TaNbMo2S7Se (Cm)

TaNbMo2S7Se was modelled from Ta2Mo2S7Se (Cm; itself made from MoS2 by substitution) by replacing 50% of the Ta by Nb in an ordered pattern.

Method
r2SCAN+D3(BJ): meta-GGA DFT (VASP), gave the structure
rev-vdW-DF2: plane-wave DFT (VASP), relaxed for itself

Computing times, on virtual CPUs of a shared Intel Xeon server
Method | k-points | One run
r2SCAN+D3(BJ) (VASP) | 9×6×9 | not given
r2SCAN+D3(BJ) (GPAW) | 9×6×9 | 45 min on 8 CPUs
rev-vdW-DF2 (VASP) | 9×6×9 | not given
OFR2 (VASP) | 9×6×9 | not given
One run is the wall time to compute the 12-atom cell from scratch, at fixed geometry with those k-points, plus any analysis of its bands, orbitals and charges, which differs between methods.

The formation energy's elemental references include the S8 molecule. The density of states is a broadened average over interpolated bands, and can be 20% or more from the value at the Fermi level itself.

Structure
data_TaNbMo2S7Se
_symmetry_space_group_name_H-M 'Cm'
_symmetry_Int_Tables_number 8
_cell_length_a 25.145
_cell_length_b 3.274
_cell_length_c 5.678
_cell_angle_alpha 90
_cell_angle_beta 102.9
_cell_angle_gamma 90
loop_
_atom_site_label
_atom_site_fract_x
_atom_site_fract_y
_atom_site_fract_z
S1 0.8109 0 0.4735
S2 0.1877 0 0.5174
S3 0.9375 0 0.5991
S4 0.3124 0 0.9844
S5 0.6907 0 0.0267
S6 0.4362 0 0.1068
S7 0.5637 0 0.8999
Se1 0.0581 0 0.3885
Mo1 0.6267 0 0.2879
Mo2 0.8744 0 0.2106
Nb1 0.3743 0 0.7028
Ta1 0.1274 0 0.8023

Properties
Method | Formation energy (eV/atom) | Volume per atom (Å³) | Density of states within 0.4 eV of E_F (states/eV per atom)
r2SCAN+D3(BJ) | −1.115 | 18.99 | 0.45
rev-vdW-DF2 | −1.070 | 18.90 | 0.52

It has no band gap in r2SCAN+D3(BJ).